Relaxed structures: Ti3WGeSi7

One point defect at a time was put into Ti3WGeSi7: Si vacancy (site 6 of 7); Ti vacancy (next to 10 Si, 2 Ti and 2 W). The perfect cell has 36 atoms. Its lattice was held, and the atoms relaxed.

Ti3WGeSi7 (P2), relaxed in r2SCAN:
{"group": "P2", "cell": {"a": 4.761, "b": 8.263, "c": 4.88, "beta": 119.12}, "sites": [["Ge", "1a", 0, 0.1653, 0], ["Si", "1a", 0, 0.8344, 0], ["Si", "1b", 0, 0.5896, 0.5], ["Si", "1b", 0, 0.9006, 0.5], ["Si", "1c", 0.5, 0.3442, 0], ["Si", "1c", 0.5, 0.6613, 0], ["Si", "1d", 0.5, 0.0938, 0.5], ["Si", "1d", 0.5, 0.411, 0.5], ["Ti", "1a", 0, 0.5014, 0], ["Ti", "1b", 0, 0.2518, 0.5], ["Ti", "1d", 0.5, 0.7502, 0.5], ["W", "1c", 0.5, 0.9964, 0]]}

Ti3WGeSi7 (P2), relaxed in PBEsol:
{"group": "P2", "cell": {"a": 4.747, "b": 8.206, "c": 4.872, "beta": 119.09}, "sites": [["Ge", "1a", 0, 0.1666, 0], ["Si", "1a", 0, 0.8334, 0], ["Si", "1b", 0, 0.5879, 0.5], ["Si", "1b", 0, 0.9023, 0.5], ["Si", "1c", 0.5, 0.3427, 0], ["Si", "1c", 0.5, 0.662, 0], ["Si", "1d", 0.5, 0.0925, 0.5], ["Si", "1d", 0.5, 0.4127, 0.5], ["Ti", "1a", 0, 0.5015, 0], ["Ti", "1b", 0, 0.2513, 0.5], ["Ti", "1d", 0.5, 0.7503, 0.5], ["W", "1c", 0.5, 0.9968, 0]]}

A neutral Si vacancy (site 6 of 7) in Ti3WGeSi7 (P2), 36-atom cell, relaxed in r2SCAN:
35
Lattice="0 8.2631 0 -7.1392 0 -4.2587 -7.1449 0 4.2683" pbc="T T T"
Si -7.131 1.392 -4.242
Ti -7.123 4.092 -4.25
Si -5.95 1.033 -2.128
Ti -8.375 2.067 -2.122
Si -8.264 4.827 -2.117
Si -3.636 4.827 -2.139
Ti -10.71 6.161 -2.118
Ti -5.95 6.257 -2.128
Si -8.331 7.5 -2.129
Si -3.569 7.5 -2.126
W -11.909 0.018 0.027
W -7.137 0.018 -0.014
W -2.381 0.044 0.002
Si -9.523 1.374 0.006
Si -4.77 1.392 -0.014
Si -11.928 2.79 0.027
Si -7.118 2.79 -0.014
Si -2.381 2.793 0.002
Ti -9.523 4.124 0.006
Ti -4.778 4.092 -0.006
Si -11.931 5.374 0.037
Si -7.114 5.374 -0.024
Si -2.381 5.426 0.002
Ge -9.523 6.892 0.006
Ge -4.757 6.902 0.008
Si -8.318 0.805 2.129
Si -3.588 0.805 2.142
Ti -5.953 2.047 2.136
Ti -10.671 2.067 2.135
Si -8.312 3.38 2.125
Si -3.595 3.38 2.146
Si -5.953 4.831 2.136
Ti -8.335 6.161 2.13
Si -5.953 7.5 2.136
Ge -7.149 6.902 4.264

A neutral Si vacancy (site 6 of 7) in Ti3WGeSi7 (P2), 36-atom cell, relaxed in PBEsol:
35
Lattice="0 8.2059 0 -7.1174 0 -4.2533 -7.1221 0 4.2613" pbc="T T T"
Si -7.112 1.387 -4.24
Ti -7.102 4.066 -4.244
Si -10.692 0.786 -2.113
Si -5.932 1.008 -2.125
Ti -8.348 2.049 -2.122
Si -10.7 3.372 -2.109
Si -8.232 4.773 -2.111
Si -3.632 4.773 -2.14
Ti -10.676 6.123 -2.118
Ti -5.932 6.213 -2.125
Si -8.304 7.458 -2.128
Si -3.56 7.458 -2.123
W -11.872 0.014 0.027
W -7.114 0.014 -0.017
W -2.373 0.04 0.001
Si -9.493 1.377 0.005
Si -4.751 1.387 -0.011
Si -11.898 2.775 0.041
Si -7.088 2.775 -0.03
Si -2.373 2.772 0.001
Ti -9.493 4.096 0.005
Ti -4.762 4.066 -0.007
Si -11.891 5.361 0.029
Si -7.095 5.361 -0.019
Si -2.373 5.395 0.001
Ge -9.493 6.831 0.005
Ge -4.742 6.84 0.006
Si -8.294 0.786 2.124
Ti -10.638 2.049 2.132
Ti -5.934 2.035 2.132
Si -8.286 3.372 2.119
Si -5.934 4.784 2.132
Ti -8.31 6.123 2.128
Si -5.934 7.459 2.132
Ge -7.126 6.84 4.258

A neutral Ti vacancy (next to 10 Si, 2 Ti and 2 W) in Ti3WGeSi7 (P2), 36-atom cell, relaxed in r2SCAN:
35
Lattice="0 8.2631 0 -7.1392 0 -4.2587 -7.1449 0 4.2683" pbc="T T T"
Si -7.242 1.478 -4.176
Si -5.957 3.404 -2.15
Si -10.676 0.821 -2.132
Si -5.986 0.821 -2.121
Si -10.705 3.404 -2.102
Si -3.579 4.84 -2.121
Si -8.331 4.893 -2.126
Ti -10.71 6.188 -2.121
Ti -5.952 6.188 -2.131
Si -8.331 7.488 -2.126
Si -3.57 7.52 -2.125
Si -9.42 1.478 -0.076
Si -7.212 2.709 -0.063
W -11.903 0.048 0.008
W -7.129 0.022 0.021
W -2.394 0.022 -0.015
Si -4.761 1.351 0.003
Si -11.903 2.783 0.008
Ti -4.761 4.069 0.003
Ti -9.526 4.15 0.021
Si -11.903 5.426 0.008
Si -7.139 5.392 -0.003
Si -2.383 5.392 0.009
Ge -9.522 6.919 0.008
Ge -4.761 6.886 0.003
Si -2.31 2.709 0.069
Si -8.334 0.822 2.137
Ti -10.707 2.051 2.133
Ti -5.961 2.051 2.142
Si -8.334 3.367 2.137
Si -5.943 4.84 2.128
Ti -8.334 6.158 2.137
Si -5.952 7.52 2.132
Ti -7.141 4.15 4.254
Ge -7.145 6.919 4.266

A neutral Ti vacancy (next to 10 Si, 2 Ti and 2 W) in Ti3WGeSi7 (P2), 36-atom cell, relaxed in PBEsol:
35
Lattice="0 8.2059 0 -7.1174 0 -4.2533 -7.1221 0 4.2613" pbc="T T T"
Si -7.216 1.466 -4.169
Si -10.648 0.797 -2.131
Si -5.963 0.797 -2.117
Si -10.673 3.398 -2.101
Si -5.938 3.398 -2.147
Si -8.305 4.831 -2.124
Si -3.566 4.794 -2.119
Ti -10.677 6.149 -2.119
Ti -5.933 6.149 -2.128
Si -8.305 7.452 -2.124
Si -3.561 7.477 -2.123
Si -9.395 1.466 -0.079
Si -7.188 2.694 -0.066
W -11.866 0.047 0.007
W -7.107 0.016 0.019
W -2.386 0.016 -0.014
Si -4.747 1.353 0.003
Si -11.866 2.76 0.007
Ti -4.747 4.042 0.003
Ti -9.498 4.12 0.021
Si -11.866 5.403 0.007
Si -7.119 5.37 -0.004
Si -2.374 5.37 0.01
Ge -4.747 6.824 0.003
Ge -9.492 6.86 0.007
Ge -0.001 6.86 -0.001
Si -2.305 2.694 0.072
Si -8.308 0.805 2.133
Ti -10.673 2.037 2.128
Ti -5.942 2.037 2.138
Si -8.308 3.355 2.133
Si -5.927 4.794 2.124
Ti -8.308 6.122 2.133
Si -5.932 7.477 2.129
Ti -7.118 4.12 4.246
